Relaxed structures: KB2BiO6

In KB2BiO6, a fraction x of the Bi atoms was replaced by P. Every composition used one cell of 20 atoms with 2 of these sites, and the atoms and the lattice relaxed.

KB2BiO6 (P-1), relaxed in HSE06 (VASP):
{"group": "P-1", "cell": {"a": 4.989, "b": 4.989, "c": 6.897, "alpha": 90.01, "beta": 111.19, "gamma": 120.0}, "sites": [["B", "2i", 0.455, 0.2275, 0.6826], ["Bi", "1g", 0, 0.5, 0.5], ["K", "1a", 0, 0, 0], ["O", "2i", 0.208, 0.2699, 0.6926], ["O", "2i", 0.2456, 0.5155, 0.3073], ["O", "2i", 0.4226, 0.9381, 0.6928]]}

KB2BiO6 (P-1), relaxed in PBEsol (VASP):
{"group": "P-1", "cell": {"a": 5.007, "b": 5.008, "c": 6.872, "alpha": 90.02, "beta": 111.34, "gamma": 119.99}, "sites": [["B", "2i", 0.4562, 0.2281, 0.6846], ["Bi", "1g", 0, 0.5, 0.5], ["K", "1a", 0, 0, 0], ["O", "2i", 0.2036, 0.2607, 0.6957], ["O", "2i", 0.2475, 0.5082, 0.3043], ["O", "2i", 0.4348, 0.943, 0.6958]]}

KB2BiO6 (P-1), relaxed in r2SCAN (VASP):
{"group": "P-1", "cell": {"a": 5.001, "b": 5.001, "c": 6.86, "alpha": 90.0, "beta": 68.63, "gamma": 60.0}, "sites": [["B", "2i", 0.4571, 0.7715, 0.3143], ["Bi", "1g", 0, 0.5, 0.5], ["K", "1a", 0, 0, 0], ["O", "2i", 0.2063, 0.7355, 0.3043], ["O", "2i", 0.2462, 0.4892, 0.6957], ["O", "2i", 0.4311, 0.0583, 0.3043]]}

K2B4BiPO12 (P-1), relaxed in PBEsol (VASP):
{"group": "P-1", "cell": {"a": 4.685, "b": 6.71, "c": 8.346, "alpha": 76.69, "beta": 89.29, "gamma": 69.7}, "sites": [["B", "2i", 0.1043, 0.3261, 0.8413], ["B", "2i", 0.4214, 0.6633, 0.622], ["Bi", "1e", 0.5, 0.5, 0], ["K", "2i", 0.2102, 0.0075, 0.2674], ["O", "2i", 0.0279, 0.6533, 0.3106], ["O", "2i", 0.0456, 0.695, 0.0161], ["O", "2i", 0.1284, 0.6655, 0.5898], ["O", "2i", 0.3741, 0.3335, 0.4996], ["O", "2i", 0.4055, 0.3005, 0.8622], ["O", "2i", 0.4803, 0.7156, 0.7668], ["P", "1g", 0, 0.5, 0.5]]}

K2B4BiPO12 (P-1), relaxed in r2SCAN (VASP):
{"group": "P-1", "cell": {"a": 4.684, "b": 6.693, "c": 8.328, "alpha": 76.79, "beta": 89.32, "gamma": 69.73}, "sites": [["B", "2i", 0.1042, 0.3254, 0.8415], ["B", "2i", 0.4218, 0.665, 0.6216], ["Bi", "1e", 0.5, 0.5, 0], ["K", "2i", 0.2089, 0.0068, 0.268], ["O", "2i", 0.0264, 0.6521, 0.3108], ["O", "2i", 0.0486, 0.6947, 0.0171], ["O", "2i", 0.1309, 0.6653, 0.5885], ["O", "2i", 0.3717, 0.3326, 0.4985], ["O", "2i", 0.4039, 0.3002, 0.8641], ["O", "2i", 0.4783, 0.7156, 0.7675], ["P", "1g", 0, 0.5, 0.5]]}

KB2PO6 (P-1), relaxed in HSE06 (VASP):
{"group": "P-1", "cell": {"a": 4.542, "b": 4.542, "c": 6.539, "alpha": 69.68, "beta": 89.97, "gamma": 60.0}, "sites": [["B", "2i", 0.216, 0.5677, 0.6485], ["K", "1a", 0, 0, 0], ["O", "2i", 0.1106, 0.368, 0.3352], ["O", "2i", 0.2964, 0.8139, 0.6647], ["O", "2i", 0.4783, 0.2248, 0.6649], ["P", "1f", 0.5, 0, 0.5]]}

KB2PO6 (P-1), relaxed in PBEsol (VASP):
{"group": "P-1", "cell": {"a": 4.553, "b": 4.553, "c": 6.495, "alpha": 69.48, "beta": 89.99, "gamma": 60.0}, "sites": [["B", "2i", 0.2165, 0.567, 0.6496], ["K", "1a", 0, 0, 0], ["O", "2i", 0.1091, 0.3746, 0.3326], ["O", "2i", 0.2927, 0.8163, 0.6674], ["O", "2i", 0.4836, 0.2235, 0.6675], ["P", "1f", 0.5, 0, 0.5]]}

KB2PO6 (P-1), relaxed in r2SCAN (VASP):
{"group": "P-1", "cell": {"a": 4.547, "b": 4.548, "c": 6.489, "alpha": 69.49, "beta": 69.5, "gamma": 60.0}, "sites": [["B", "2i", 0.2169, 0.2169, 0.3492], ["K", "1a", 0, 0, 0], ["O", "2i", 0.1095, 0.7045, 0.6671], ["O", "2i", 0.2954, 0.481, 0.3329], ["O", "2i", 0.481, 0.8906, 0.3329], ["P", "1h", 0.5, 0.5, 0.5]]}
